Relaxed structures: WMoSi4

A uniaxial stress strained WMoSi4 along [100]. Positive strain is tensile. Indices refer to the conventional cell of the ordered crystal (C2/m). On the tetragonal axes of the simpler crystal in which Mo and W aren't told apart, [100] is of the type <101>. The atoms and the rest of the lattice relaxed, so that the only stress is the imposed one.

WMoSi4 (C2/m), -2% uniaxial strain along [100], relaxed in PBEsol (GPAW):
{"group": "C2/m", "cell": {"a": 8.288, "b": 3.214, "c": 6.396, "beta": 111.7}, "sites": [["Mo", "2a", 0, 0, 0], ["Si", "4i", 0.1655, 0.5, 0.3319], ["Si", "4i", 0.1656, 0.5, 0.833], ["W", "2c", 0, 0, 0.5]]}

WMoSi4 (C2/m), -1% uniaxial strain along [100], relaxed in PBEsol (GPAW):
{"group": "C2/m", "cell": {"a": 8.373, "b": 3.207, "c": 6.398, "beta": 111.97}, "sites": [["Mo", "2a", 0, 0, 0], ["Si", "4i", 0.1655, 0.5, 0.332], ["Si", "4i", 0.1655, 0.5, 0.8331], ["W", "2c", 0, 0, 0.5]]}

WMoSi4 (C2/m), +1% uniaxial strain along [100], relaxed in PBEsol (GPAW):
{"group": "C2/m", "cell": {"a": 8.542, "b": 3.194, "c": 6.403, "beta": 112.48}, "sites": [["Mo", "2a", 0, 0, 0], ["Si", "4i", 0.1651, 0.5, 0.8332], ["Si", "4i", 0.1652, 0.5, 0.3322], ["W", "2c", 0, 0, 0.5]]}

WMoSi4 (C2/m), +2% uniaxial strain along [100], relaxed in PBEsol (GPAW):
{"group": "C2/m", "cell": {"a": 8.627, "b": 3.188, "c": 6.405, "beta": 112.7}, "sites": [["Mo", "2a", 0, 0, 0], ["Si", "4i", 0.1649, 0.5, 0.8333], ["Si", "4i", 0.1651, 0.5, 0.3323], ["W", "2c", 0, 0, 0.5]]}

WMoSi4 (C2/m), +2% uniaxial strain along [100], other dimensions held, relaxed in PBEsol (GPAW):
{"group": "C2/m", "cell": {"a": 8.627, "b": 3.2, "c": 6.419, "beta": 112.63}, "sites": [["Mo", "2a", 0, 0, 0], ["Si", "4i", 0.1648, 0.5, 0.8332], ["Si", "4i", 0.165, 0.5, 0.3322], ["W", "2c", 0, 0, 0.5]]}
